Relaxed structures: Hf2ZrTiO8

One point defect at a time was put into Hf2ZrTiO8: O vacancy (next to 1 Ti); O vacancy (next to 1 Hf and 2 Zr); Hf vacancy (site 1 of 2). The perfect cell has 24 atoms. Its lattice was held, and the atoms relaxed.

Hf2ZrTiO8 (Pm), relaxed in PBEsol:
{"group": "Pm", "cell": {"a": 5.336, "b": 3.401, "c": 7.576, "beta": 104.46}, "sites": [["Hf", "1a", 0.0141, 0, 0.9546], ["Hf", "1b", 0.4879, 0.5, 0.2918], ["O", "1a", 0.1787, 0, 0.7428], ["O", "1a", 0.1945, 0, 0.2391], ["O", "1a", 0.6418, 0, 0.7643], ["O", "1a", 0.6802, 0, 0.2519], ["O", "1b", 0.3192, 0.5, 0.9995], ["O", "1b", 0.3261, 0.5, 0.5161], ["O", "1b", 0.8188, 0.5, 0.9844], ["O", "1b", 0.8304, 0.5, 0.4974], ["Ti", "1b", 0.4783, 0.5, 0.7962], ["Zr", "1a", 0.03, 0, 0.462]]}

A neutral O vacancy (next to 1 Ti) in Hf2ZrTiO8 (Pm), 24-atom cell, relaxed in PBEsol:
23
Lattice="-5.2915 -3.4006 -0.6892 5.2915 -3.4006 0.6892 -4.3627 0 6.8297" pbc="T T T"
O -6.113 -3.46 0.958
O -3.371 -3.395 1.42
O -0.821 -3.341 1.647
Hf -2.328 -5.101 1.829
Hf -2.3 -1.7 1.885
O 1.921 -3.406 2.109
Zr -5.028 -3.387 2.772
O -3.941 -5.101 3.177
O -3.913 -1.7 3.165
Zr 0.264 -3.414 3.461
O -1.223 -5.101 3.569
O -1.234 -1.7 3.705
O -7.991 -3.443 4.603
O -5.545 -3.221 4.809
O -2.7 -3.358 5.292
O -0.253 -3.58 5.498
Ti -1.767 -5.101 5.629
Ti -1.863 -1.7 5.659
Hf -4.458 -3.421 6.479
O -6.02 -5.101 6.573
O -3.354 -5.101 6.851
O -3.476 -1.7 6.889
Hf 0.833 -3.38 7.168

A neutral O vacancy (next to 1 Hf and 2 Zr) in Hf2ZrTiO8 (Pm), 24-atom cell, relaxed in PBEsol:
23
Lattice="-5.2915 -3.4006 -0.6892 5.2915 -3.4006 0.6892 -4.3627 0 6.8297" pbc="T T T"
O -1.684 -1.7 -0.194
O -6.091 -3.368 0.965
O -3.354 -3.365 1.509
O -0.8 -3.433 1.654
Hf -2.291 -1.7 1.842
Hf -2.309 -5.101 1.873
O 1.938 -3.436 2.198
Zr -5.026 -3.367 2.738
O -3.963 -5.101 3.153
Zr 0.265 -3.434 3.428
O -1.226 -5.101 3.645
O -1.329 -1.7 3.671
O -7.985 -3.411 4.603
O -5.517 -3.292 4.751
O -2.693 -3.39 5.292
O -0.225 -3.509 5.44
Ti -1.835 -1.7 5.625
Ti -1.761 -5.101 5.664
Hf -4.478 -3.401 6.469
O -6.055 -5.101 6.571
O -3.407 -5.101 6.826
O -3.423 -1.7 6.877
Hf 0.813 -3.4 7.159

A neutral Hf vacancy (site 1 of 2) in Hf2ZrTiO8 (Pm), 24-atom cell, spin-polarized, relaxed in PBEsol:
23
Lattice="-5.2915 -3.4006 -0.6892 5.2915 -3.4006 0.6892 -4.3627 0 6.8297" pbc="T T T"
O -1.651 -5.101 -0.187
O 0.98 -1.7 0.183
O -3.599 -3.617 1.195
O -0.891 -6.668 1.693
O -0.891 -3.534 1.693
Hf -2.24 -5.101 1.868
O 1.693 -3.184 1.884
Zr -5.062 -3.367 2.72
O -3.939 -1.7 2.947
O -3.915 -5.101 3.136
Zr 0.229 -3.434 3.41
O -1.261 -5.101 3.774
O -1.149 -1.7 3.813
O -7.942 -3.454 4.708
O -5.42 -3.561 4.772
O -2.65 -3.347 5.397
O -0.128 -3.24 5.461
Ti -1.843 -5.101 5.687
Ti -1.701 -1.7 5.689
O -5.908 -1.7 6.364
Hf -4.495 -3.396 6.597
O -3.415 -5.101 6.838
Hf 0.797 -3.406 7.286
